Relaxed structures: HgGaSSe

Biaxial strain was applied to a sheet of HgGaSSe in its plane. Positive strain is tensile. Only the atoms relaxed in the strained cells.

A sheet of HgGaSSe, unstable to distortion according to a learned potential, relaxed in PBE (GPAW):
4
Lattice="3.5748 0 0 -1.7874 3.0959 0 0 0 17.7665" pbc="T T F"
Se 0 2.064 5.969
Hg 0 0 7.95
Ga 0 0 10.486
S 0 2.064 11.614

A sheet of HgGaSSe, unstable to distortion according to a learned potential, relaxed in LDA (VASP):
4
Lattice="3.4492 0 0 -1.7246 2.9871 0 0 0 17.7665" pbc="T T F"
Se 0 1.991 6.027
Hg 0 0 7.977
Ga 0 0 10.449
S 0 1.991 11.566

A sheet of HgGaSSe, -1% biaxial strain in its plane, relaxed in PBE (GPAW):
4
Lattice="3.5392 0 0 -1.7696 3.065 0 0 0 17.7665" pbc="T T F"
Se 0 2.043 5.95
Hg 0 0 7.951
Ga 0 0 10.486
S 0 2.043 11.631

A sheet of HgGaSSe, -1% biaxial strain in its plane, relaxed in LDA (VASP):
4
Lattice="3.415 0 0 -1.7075 2.9575 0 0 0 17.7665" pbc="T T F"
Se 0 1.972 6.007
Hg 0 0 7.979
Ga 0 0 10.45
S 0 1.972 11.583

A sheet of HgGaSSe, +1% biaxial strain in its plane, relaxed in PBE (GPAW):
4
Lattice="3.6106 0 0 -1.8053 3.1269 0 0 0 17.7665" pbc="T T F"
Se 0 2.085 5.988
Hg 0 0 7.948
Ga 0 0 10.485
S 0 2.085 11.597

A sheet of HgGaSSe, +1% biaxial strain in its plane, relaxed in LDA (VASP):
4
Lattice="3.484 0 0 -1.742 3.0172 0 0 0 17.7665" pbc="T T F"
Se 0 2.011 6.048
Hg 0 0 7.975
Ga 0 0 10.448
S 0 2.011 11.548

A sheet of HgGaSSe, +2% biaxial strain in its plane, relaxed in PBE (GPAW):
4
Lattice="3.6464 0 0 -1.8232 3.1579 0 0 0 17.7665" pbc="T T F"
Se 0 2.105 6.009
Hg 0 0 7.946
Ga 0 0 10.484
S 0 2.105 11.579

A sheet of HgGaSSe, +2% biaxial strain in its plane, relaxed in LDA (VASP):
4
Lattice="3.5185 0 0 -1.7592 3.0471 0 0 0 17.7665" pbc="T T F"
Se 0 2.031 6.068
Hg 0 0 7.973
Ga 0 0 10.447
S 0 2.031 11.532
